Computed properties of LaPdP (F-43m)

LaPdP was derived from LaPdSb (F-43m) by replacing Sb by P.

Structure relaxed by HSE06 in our DFT code. Relaxed separately: r2SCAN (our DFT code), the machine-learned potential PET-OMat-S and SCAN+rVV10 (VASP).

Computing times, on virtual CPUs of a shared AMD EPYC server
Method | k-points | One run
HSE06 (our DFT code) | 7×7×7 | 25 s on 2 CPUs
HSE06 (VASP) | 7×7×7 | not given
r2SCAN (our DFT code) | 7×7×7 | 11 s on 1 CPU
SCAN+rVV10 (VASP) | 7×7×7 | not given
rSCAN (GPAW) | 7×7×7 | not given
B1WC (VASP) | 4×4×4 | not given
PET-OMat-S | n/a | under 1 s on 1 CPU
One run is the wall time to compute the 3-atom cell from scratch, at fixed geometry with those k-points, plus any analysis of its bands, orbitals and charges, which differs between methods.

A machine-learned potential finds that this structure, once disturbed, distorts and gains at least 297 meV per atom. The formation energy's elemental references include orthorhombic P. SCAN+rVV10 is the meta-GGA SCAN with nonlocal correlation for dispersion forces. SCAN+rVV10 typically makes a semiconductor's gap 0.8 eV too narrow.

The crystal is cubic (F-43m). Its primitive cell in fractional coordinates:
a, b, c = 4.587, 4.587, 4.587 Å; α, β, γ = 60°, 60°, 60°
Pd 0.75 0.75 0.75
P 0.5 0.5 0.5
La 0 0 0

Band gap (eV): HSE06 gives 1.10, r2SCAN gives 0.81, SCAN+rVV10 gives 0.83
Formation energy (eV/atom): HSE06 gives −1.222, r2SCAN gives −1.130, PET-OMat-S gives −1.010, SCAN+rVV10 gives −1.116
Volume per atom (Å³): HSE06 gives 22.74, r2SCAN gives 22.93, PET-OMat-S gives 23.12, SCAN+rVV10 gives 22.62
Harmonic-mean electron mass (m_e): r2SCAN gives 0.517, SCAN+rVV10 gives 0.494
Harmonic-mean hole mass (m_e): r2SCAN gives 0.22, SCAN+rVV10 gives 0.21
Highest TO phonon at Γ (cm⁻¹): PET-OMat-S gives 179

In HSE06 the gap is indirect; the valence edge is mainly P p, Pd d and La d.

At 0 K, PBEsol in our DFT code finds almost no stiffness against one strain, though AM05 in the program Quantum ESPRESSO finds no imaginary vibration at the zone centre.